Relaxed structures: CaAl2Ge2

In CaAl2Ge2, every Ca atom was replaced by Sr or La. Each began in the structure of CaAl2Ge2, and the atoms and the lattice relaxed within its symmetry.

CaAl2Ge2 (P-3m1), relaxed in PBE (SIESTA):
{"group": "P-3m1", "cell": {"a": 4.22, "c": 7.148}, "sites": [["Al", "2d", "1/3", "2/3", 0.6292], ["Ca", "1a", 0, 0, 0], ["Ge", "2d", "1/3", "2/3", 0.2576]]}

SrAl2Ge2 (P-3m1), held on the lattice of CaAl2Ge2, relaxed in PBEsol (our DFT code):
{"group": "P-3m1", "cell": {"a": 4.166, "c": 7.031}, "sites": [["Al", "2d", "1/3", "2/3", 0.629], ["Ge", "2d", "1/3", "2/3", 0.2642], ["Sr", "1a", 0, 0, 0]]}

SrAl2Ge2 (P-3m1), held on the lattice of CaAl2Ge2, relaxed in r2SCAN (our DFT code):
{"group": "P-3m1", "cell": {"a": 4.169, "c": 7.15}, "sites": [["Al", "2d", "1/3", "2/3", 0.6264], ["Ge", "2d", "1/3", "2/3", 0.2684], ["Sr", "1a", 0, 0, 0]]}
